Relaxed structures: RuCu2Al6

One point defect at a time was put into RuCu2Al6: Cu vacancy; Ru vacancy. The perfect cell has 36 atoms. Its lattice was held, and the atoms relaxed.

A neutral Cu vacancy in RuCu2Al6 (P-3m1), 36-atom cell, relaxed in r2SCAN (VASP):
{"group": "P3m1", "cell": {"a": 8.077, "c": 10.244}, "sites": [["Al", "1a", 0, 0, 0.1569], ["Al", "1a", 0, 0, 0.5745], ["Al", "1b", "1/3", "2/3", 0.2473], ["Al", "1b", "1/3", "2/3", 0.7448], ["Al", "1c", "2/3", "1/3", 0.4232], ["Al", "1c", "2/3", "1/3", 0.9275], ["Al", "3d", 0.1627, 0.3254, 0.4104], ["Al", "3d", 0.1726, 0.3451, 0.901], ["Al", "3d", 0.3346, 0.1673, 0.7583], ["Al", "3d", 0.3627, 0.1814, 0.2464], ["Al", "3d", 0.5004, 0.0008, 0.584], ["Al", "3d", 0.5034, 0.0068, 0.0719], ["Cu", "1c", "2/3", "1/3", 0.6674], ["Cu", "3d", 0.0022, 0.5011, 0.3396], ["Cu", "3d", 0.1642, 0.3283, 0.6539], ["Ru", "1b", "1/3", "2/3", 0.0005], ["Ru", "3d", 0.289, 0.1445, 0.0072]]}

A neutral Cu vacancy in RuCu2Al6 (P-3m1), 36-atom cell, relaxed in PBE (VASP):
{"group": "P3m1", "cell": {"a": 8.145, "c": 10.343}, "sites": [["Al", "1a", 0, 0, 0.1515], ["Al", "1a", 0, 0, 0.5725], ["Al", "1b", "1/3", "2/3", 0.2458], ["Al", "1b", "1/3", "2/3", 0.7466], ["Al", "1c", "2/3", "1/3", 0.4231], ["Al", "1c", "2/3", "1/3", 0.929], ["Al", "3d", 0.1607, 0.3214, 0.4094], ["Al", "3d", 0.1721, 0.3442, 0.9022], ["Al", "3d", 0.3351, 0.1675, 0.7592], ["Al", "3d", 0.3601, 0.1801, 0.2463], ["Al", "3d", 0.5004, 0.0009, 0.5843], ["Al", "3d", 0.5032, 0.0064, 0.0721], ["Cu", "1c", "2/3", "1/3", 0.6678], ["Cu", "3d", 0.0028, 0.5014, 0.3402], ["Cu", "3d", 0.164, 0.3281, 0.6541], ["Ru", "1b", "1/3", "2/3", 0.0002], ["Ru", "3d", 0.2928, 0.1464, 0.0067]]}

A neutral Ru vacancy in RuCu2Al6 (P-3m1), 36-atom cell, relaxed in r2SCAN (VASP):
{"group": "P-3m1", "cell": {"a": 8.077, "c": 10.244}, "sites": [["Al", "2c", 0, 0, 0.2521], ["Al", "2d", "1/3", "2/3", 0.4115], ["Al", "2d", "1/3", "2/3", 0.9106], ["Al", "6i", 0.0022, 0.5011, 0.7521], ["Al", "6i", 0.1673, 0.3346, 0.5801], ["Al", "6i", 0.1674, 0.3348, 0.0884], ["Cu", "2d", "1/3", "2/3", 0.6577], ["Cu", "6i", 0.165, 0.33, 0.3363], ["Ru", "3e", 0, 0.5, 0]]}

A neutral Ru vacancy in RuCu2Al6 (P-3m1), 36-atom cell, relaxed in PBE (VASP):
{"group": "P-3m1", "cell": {"a": 8.145, "c": 10.343}, "sites": [["Al", "2c", 0, 0, 0.248], ["Al", "2d", "1/3", "2/3", 0.4109], ["Al", "2d", "1/3", "2/3", 0.9115], ["Al", "6i", 0.0022, 0.5011, 0.7535], ["Al", "6i", 0.1667, 0.3334, 0.0868], ["Al", "6i", 0.1671, 0.3343, 0.58], ["Cu", "2d", "1/3", "2/3", 0.6571], ["Cu", "6i", 0.1648, 0.3296, 0.3358], ["Ru", "3e", 0, 0.5, 0]]}
